Trigonal CdCSe3 from first principles

CdCSe3 was derived from CdCO3 (R-3c) by replacing O by Se.

VASP relaxed the cell in PBEsol, with PBE PAW potentials (C, Se, Cd), a 520 eV cutoff, Gaussian smearing of 0.02 eV. That geometry also served for the hybrid PBE0@PBE (GPAW) and r2SCAN (GPAW). A copy was also relaxed with the machine-learned potential SevenNet-0+D3(BJ).

Computing times, on virtual CPUs of a shared server
Method | k-points | One run
PBEsol (VASP) | 5×5×5 | not given
r2SCAN (GPAW) | 5×5×5 | 23 min on 6 CPUs
PBE0@PBE (GPAW) | 3×3×3 | 2.7 min on 4 CPUs
SevenNet-0+D3(BJ) | n/a | under 1 s on 1 CPU
One run is the wall time to compute the 10-atom cell from scratch, at fixed geometry with those k-points, plus any analysis of its bands, orbitals and charges, which differs between methods.

A machine-learned potential finds that this structure, once disturbed, distorts and gains at least 68 meV per atom. The PBE0@PBE k-mesh misses a band edge, which was reached by a step of 0.13 eV along the PBEsol bands. The formation energy's elemental references include diamond-cubic C. In r2SCAN, the conduction edge lies off the points of symmetry and was only roughly located, which at times puts the electron mass 10% or more off.

The crystal is trigonal (R-3c). Its primitive cell in POSCAR format:
CdCSe3
1.0
3.1593 5.472 0
-3.1593 5.472 0
0 -3.648 6.6155
C Se Cd
2 6 2
Direct
0.75 0.75 0.25
0.25 0.25 0.75
0.75 0.4568 0.25
0.0432 0.75 0.25
0.5432 0.9568 0.75
0.25 0.5432 0.75
0.9568 0.25 0.75
0.4568 0.0432 0.25
0.5 0.5 0.5
0 0 0

Cd has 6 Se at 2.79 Å.

Property | Method and value
Band gap (eV) | PBEsol gives 0.23, PBE0@PBE gives 1.68, r2SCAN gives 0.54
Formation energy (eV/atom) | PBEsol gives 0.269, SevenNet-0+D3(BJ) gives 0.185
Volume per atom (Å³) | PBEsol gives 22.87, SevenNet-0+D3(BJ) gives 23.06
Bulk modulus (GPa) | PBEsol gives 46, SevenNet-0+D3(BJ) gives 47
Harmonic-mean electron mass (m_e) | r2SCAN gives 0.334
Shear modulus (GPa) | PBEsol gives 15, SevenNet-0+D3(BJ) gives 9

At 0 K, PBEsol finds it unstable, with imaginary vibration at the zone centre (down to 54i cm⁻¹). In PBEsol it is unstable against its elements.